Relaxed structures: ScAlSb2

One point defect at a time was put into ScAlSb2: Al vacancy; Sc-on-Al antisite; Al-on-Sb antisite (next to 3 Al and 1 Sc). The perfect cell has 28 atoms. Its lattice was held, and the atoms relaxed.

A neutral Al vacancy in ScAlSb2 (R3m), 28-atom cell, spin-polarized, relaxed in PBE (VASP):
{"group": "R3", "cell": {"a": 11.825, "c": 23.031}, "sites": [["Al", "9b", 0.0468, 0.236, 0.0917], ["Al", "9b", 0.14, 0.714, 0.4244], ["Sb", "3a", 0, 0, 0.338], ["Sb", "3a", 0, 0, 0.7966], ["Sb", "9b", 0.048, 0.2453, 0.4663], ["Sb", "9b", 0.0495, 0.2397, 0.9745], ["Sb", "9b", 0.1374, 0.7193, 0.3072], ["Sb", "9b", 0.1437, 0.7143, 0.8015], ["Sc", "3a", 0, 0, 0.9238], ["Sc", "9b", 0.0502, 0.237, 0.5922], ["Sc", "9b", 0.1666, 0.7147, 0.9302]]}

A neutral Sc-on-Al antisite in ScAlSb2 (R3m), 28-atom cell, relaxed in PBE (VASP):
{"group": "R3", "cell": {"a": 11.825, "c": 23.031}, "sites": [["Al", "9b", 0.0431, 0.2343, 0.0956], ["Al", "9b", 0.1429, 0.711, 0.427], ["Sb", "3a", 0, 0, 0.3027], ["Sb", "3a", 0, 0, 0.7998], ["Sb", "9b", 0.0457, 0.2358, 0.9785], ["Sb", "9b", 0.0513, 0.2497, 0.4679], ["Sb", "9b", 0.1397, 0.7107, 0.8002], ["Sb", "9b", 0.1438, 0.7149, 0.3099], ["Sc", "3a", 0, 0, 0.4255], ["Sc", "3a", 0, 0, 0.9266], ["Sc", "9b", 0.0486, 0.2399, 0.5932], ["Sc", "9b", 0.1403, 0.7172, 0.9263]]}

A neutral Al-on-Sb antisite (next to 3 Al and 1 Sc) in ScAlSb2 (R3m), 28-atom cell, relaxed in PBE (VASP):
{"group": "R3", "cell": {"a": 11.825, "c": 23.031}, "sites": [["Al", "3a", 0, 0, 0.0566], ["Al", "3a", 0, 0, 0.7149], ["Al", "9b", 0.0435, 0.2336, 0.3765], ["Al", "9b", 0.1405, 0.7175, 0.7236], ["Sb", "3a", 0, 0, 0.5975], ["Sb", "9b", 0.0378, 0.2333, 0.7542], ["Sb", "9b", 0.0467, 0.2238, 0.257], ["Sb", "9b", 0.1445, 0.7092, 0.0869], ["Sb", "9b", 0.1453, 0.7132, 0.6029], ["Sc", "3a", 0, 0, 0.1894], ["Sc", "9b", 0.0465, 0.2377, 0.8819], ["Sc", "9b", 0.1382, 0.7096, 0.2142]]}
